Computed properties of Ti2HgIBr3 (Cm)

Ti2HgIBr3 was modelled from Ti2HgBr4 (C2/m) by replacing 25% of the Br by I in an ordered pattern.

Our DFT code relaxed the cell in r2SCAN, with our DFT code's soft PAW datasets, plane waves to 500 eV, Gaussian smearing of 0.02 eV. That geometry also served for the hybrid HSE06 (Quantum ESPRESSO) and the hybrid HSEsol (VASP). A copy was also relaxed with PBEsol (our DFT code).

Computing times, on virtual CPUs of a shared AMD EPYC server
Method | k-points | One run
r2SCAN (our DFT code) | 7×4×7 | 2.1 min on 1 CPU
PBEsol (our DFT code) | 7×4×7 | 79 s on 1 CPU
revTPSS (VASP) | 7×4×7 | not given
HSEsol (VASP) | 4×2×4 | not given
HSE06 (Quantum ESPRESSO) | 4×2×4 | not given
HSE06 (VASP) | 4×2×4 | not given
One run is the wall time to compute the 7-atom cell from scratch, at fixed geometry with those k-points, plus any analysis of its bands, orbitals and charges, which differs between methods.

Spin-orbit coupling is left out of the properties listed below, though the crystal holds Hg and I. The formation energy's elemental references include the Br2 molecule and the I2 molecule. HSEsol is HSE06's screened hybrid on PBEsol in place of PBE.

Property | r2SCAN | HSE06 | PBEsol | HSEsol
Band gap (eV) | 0.25 | 0.65 | 0.19 | 0.58
Formation energy (eV/atom) | −1.096 | n/a | −1.023 | n/a
Volume per atom (Å³) | 30.31 | n/a | 28.38 | n/a

The machine-learned potential SevenNet-0 has no result, as it relaxes the crystal to another structure.

At 0 K, r2SCAN finds no imaginary vibration at the zone centre, though PBEsol finds a vibration that is very soft or unstable. Its r2SCAN energy of mixing from Ti2HgBr4 and Ti2HgI4 in the C2/m structure is +5 meV/atom.

The crystal is monoclinic (Cm). Its primitive cell in extended XYZ format, in Å:
7
Lattice="0 3.5148 0 -0.803 0 6.2261 9.6178 -1.7574 0.5985" pbc="T T T"
Ti 4.606 0 2.228
Ti 4.254 1.757 4.558
I 2.279 0 3.681
Br 6.355 1.757 3.061
Br 5.52 0 6.114
Br 3.421 1.757 0.648
Hg 0.009 0 0.184